Relaxed structures: Nb14WFe

One point defect at a time was put into Nb14WFe: Nb vacancy (site 1 of 5); Nb vacancy (site 2 of 5); Nb vacancy (site 5 of 5). The perfect cell has 32 atoms. Its lattice was held, and the atoms relaxed.

Nb14WFe (P4/mmm), relaxed in r2SCAN:
{"group": "P4/mmm", "cell": {"a": 6.502, "c": 6.545}, "sites": [["Fe", "1d", 0.5, 0.5, 0.5], ["Nb", "1a", 0, 0, 0], ["Nb", "1c", 0.5, 0.5, 0], ["Nb", "2e", 0, 0.5, 0.5], ["Nb", "2f", 0, 0.5, 0], ["Nb", "8r", 0.2526, 0.2526, 0.2571], ["W", "1b", 0, 0, 0.5]]}

Nb14WFe (P4/mmm), relaxed in PBEsol:
{"group": "P4/mmm", "cell": {"a": 6.448, "c": 6.482}, "sites": [["Fe", "1d", 0.5, 0.5, 0.5], ["Nb", "1a", 0, 0, 0], ["Nb", "1c", 0.5, 0.5, 0], ["Nb", "2e", 0, 0.5, 0.5], ["Nb", "2f", 0, 0.5, 0], ["Nb", "8r", 0.2524, 0.2524, 0.2562], ["W", "1b", 0, 0, 0.5]]}

A neutral Nb vacancy (site 1 of 5) in Nb14WFe (P4/mmm), 32-atom cell, relaxed in r2SCAN:
{"group": "I4/mmm", "cell": {"a": 9.195, "c": 13.09}, "sites": [["Fe", "4d", 0, 0.5, 0.25], ["Nb", "2b", 0, 0, 0.5], ["Nb", "4c", 0, 0.5, 0], ["Nb", "8f", 0.25, 0.25, 0.25], ["Nb", "8h", 0.2458, 0.2458, 0.5], ["Nb", "16n", 0, 0.2417, 0.1236], ["Nb", "16n", 0, 0.2585, 0.369], ["W", "4e", 0, 0, 0.2538]]}

A neutral Nb vacancy (site 1 of 5) in Nb14WFe (P4/mmm), 32-atom cell, relaxed in PBEsol:
{"group": "I4/mmm", "cell": {"a": 9.119, "c": 12.964}, "sites": [["Fe", "4d", 0, 0.5, 0.25], ["Nb", "2b", 0, 0, 0.5], ["Nb", "4c", 0, 0.5, 0], ["Nb", "8f", 0.25, 0.25, 0.25], ["Nb", "8h", 0.2467, 0.2467, 0.5], ["Nb", "16n", 0, 0.2426, 0.1238], ["Nb", "16n", 0, 0.2575, 0.3698], ["W", "4e", 0, 0, 0.2532]]}

A neutral Nb vacancy (site 2 of 5) in Nb14WFe (P4/mmm), 32-atom cell, relaxed in r2SCAN:
{"group": "I4/mmm", "cell": {"a": 9.195, "c": 13.09}, "sites": [["Fe", "4e", 0, 0, 0.251], ["Nb", "2b", 0, 0, 0.5], ["Nb", "4c", 0, 0.5, 0], ["Nb", "8f", 0.25, 0.25, 0.25], ["Nb", "8h", 0.2471, 0.2471, 0.5], ["Nb", "16n", 0, 0.2363, 0.1261], ["Nb", "16n", 0, 0.2535, 0.3712], ["W", "4d", 0, 0.5, 0.25]]}

A neutral Nb vacancy (site 2 of 5) in Nb14WFe (P4/mmm), 32-atom cell, relaxed in PBEsol:
{"group": "I4/mmm", "cell": {"a": 9.119, "c": 12.964}, "sites": [["Fe", "4e", 0, 0, 0.2522], ["Nb", "2b", 0, 0, 0.5], ["Nb", "4c", 0, 0.5, 0], ["Nb", "8f", 0.25, 0.25, 0.25], ["Nb", "8h", 0.2472, 0.2472, 0.5], ["Nb", "16n", 0, 0.2373, 0.1258], ["Nb", "16n", 0, 0.2531, 0.3715], ["W", "4d", 0, 0.5, 0.25]]}

A neutral Nb vacancy (site 5 of 5) in Nb14WFe (P4/mmm), 32-atom cell, spin-polarized, relaxed in r2SCAN (doubtful: the result may have an error that comes from the set-up or the analysis):
31
Lattice="-6.5018 6.5018 0 -6.5018 -6.5018 0 6.5018 0 6.5448" pbc="T T T"
Nb -6.389 -6.389 0.121
Nb -6.437 -3.307 0.054
Nb -3.339 -3.339 0.115
Nb -9.809 0.064 0.054
Nb -4.888 1.614 1.627
Nb -8.139 -1.637 1.705
Nb -4.871 -1.588 1.661
Nb -1.622 -1.622 1.66
Nb -8.09 1.63 1.661
Nb -1.69 1.628 1.677
Nb -4.874 4.811 1.677
Nb -3.349 -6.378 3.185
Nb -6.378 -3.349 3.185
Fe -3.244 -3.244 3.276
Nb -0.029 -3.231 3.291
W -6.534 -0.032 3.284
Nb -3.231 -0.029 3.291
W 0.012 0.012 3.266
Fe -3.24 3.262 3.269
Nb -4.863 1.639 4.767
Nb -1.612 -4.896 4.887
Nb -4.896 -1.612 4.887
Nb -1.619 -1.619 4.916
Nb 1.65 -1.647 4.871
Nb -1.647 1.65 4.871
Nb 1.62 1.62 4.899
Nb -1.638 4.864 4.868
Nb -3.22 -3.22 6.518
Nb -0.041 -0.041 6.512
Nb 3.286 -0.044 6.495
Nb -0.044 3.286 6.495

A neutral Nb vacancy (site 5 of 5) in Nb14WFe (P4/mmm), 32-atom cell, spin-polarized, relaxed in PBEsol (doubtful: the result may have an error that comes from the set-up or the analysis):
31
Lattice="-6.4484 6.4484 0 -6.4484 -6.4484 0 6.4484 0 6.4818" pbc="T T T"
Nb -6.396 -3.285 0.045
Nb -9.734 0.052 0.045
Nb -6.361 -6.361 0.1
Nb -3.301 -3.301 0.1
Nb -1.623 -1.623 1.646
Nb -4.846 1.603 1.618
Nb -8.077 -1.628 1.679
Nb -4.813 -1.598 1.66
Nb -8.046 1.636 1.66
Nb -1.681 1.627 1.668
Nb -4.821 4.767 1.668
Nb -3.316 -6.331 3.157
Nb -6.331 -3.316 3.157
W -6.481 -0.033 3.25
W 0.009 0.009 3.224
Fe -3.152 -3.152 3.308
Nb -0.006 -3.214 3.252
Nb -3.214 -0.006 3.252
Fe -3.199 3.25 3.255
Nb -4.815 1.634 4.739
Nb -1.615 -4.839 4.832
Nb -4.839 -1.615 4.832
Nb -1.644 -1.644 4.825
Nb 1.636 -1.633 4.823
Nb -1.633 1.636 4.823
Nb 1.627 1.627 4.839
Nb -1.639 4.81 4.805
Nb -0.046 -0.046 6.442
Nb 3.247 -0.04 6.435
Nb -0.04 3.247 6.435
Nb -3.205 -3.205 6.477
